Crystal record: Ta3Te4 (P63/m)

This crystal was built from Nb3Te4 (P63/m) by replacing Nb by Ta.

How was it computed?
We optimised the atoms and lattice with plane-wave r2SCAN in VASP, keeping the symmetry. For comparison we relaxed it with PBE (GPAW), the machine-learned potential MACE-MPA-0 and PBEsol (VASP).

Computing times, on virtual CPUs of a shared server
Method | k-points | One run
r2SCAN (VASP) | 4×4×9 | not given
r2SCAN (GPAW) | 4×4×9 | 16 min on 8 CPUs
PBE (GPAW) | 4×4×9 | 94 s on 8 CPUs
PBEsol (VASP) | 4×4×9 | not given
rSCAN (VASP) | 4×4×9 | not given
MACE-MPA-0 | n/a | under 1 s on 1 CPU
One run is the wall time to compute the 14-atom cell from scratch, at fixed geometry with those k-points, plus any analysis of its bands, orbitals and charges, which differs between methods.

The density of states is a broadened average over interpolated bands, and can be 20% or more from the value at the Fermi level itself.

Where are the atoms?
data_Ta3Te4
_symmetry_space_group_name_H-M 'P63/m'
_symmetry_Int_Tables_number 176
_cell_length_a 10.804
_cell_length_b 10.804
_cell_length_c 3.629
_cell_angle_alpha 90
_cell_angle_beta 90
_cell_angle_gamma 120
loop_
_atom_site_label
_atom_site_fract_x
_atom_site_fract_y
_atom_site_fract_z
Ta1 0.4879 0.0971 0.25
Te1 0.3333 0.6667 0.25
Te2 0.3372 0.2701 0.25

What is known of its stability?
At 0 K, MACE-MPA-0 finds no imaginary vibration in a supercell of 56 atoms.

What does the calculation predict?
Property | Method and value
Formation energy (eV/atom) | r2SCAN gives −0.340, PBE gives −0.288, MACE-MPA-0 gives −0.285, PBEsol gives −0.304
Volume per atom (Å³) | r2SCAN gives 26.21, PBE gives 26.16, MACE-MPA-0 gives 25.83, PBEsol gives 25.13
Bulk modulus (GPa) | MACE-MPA-0 gives 58
Density of states within 0.4 eV of E_F (states/eV per atom) | r2SCAN gives 0.34, PBE gives 0.39, PBEsol gives 0.38

It has no band gap in r2SCAN, and the states at the Fermi level are mainly Ta d.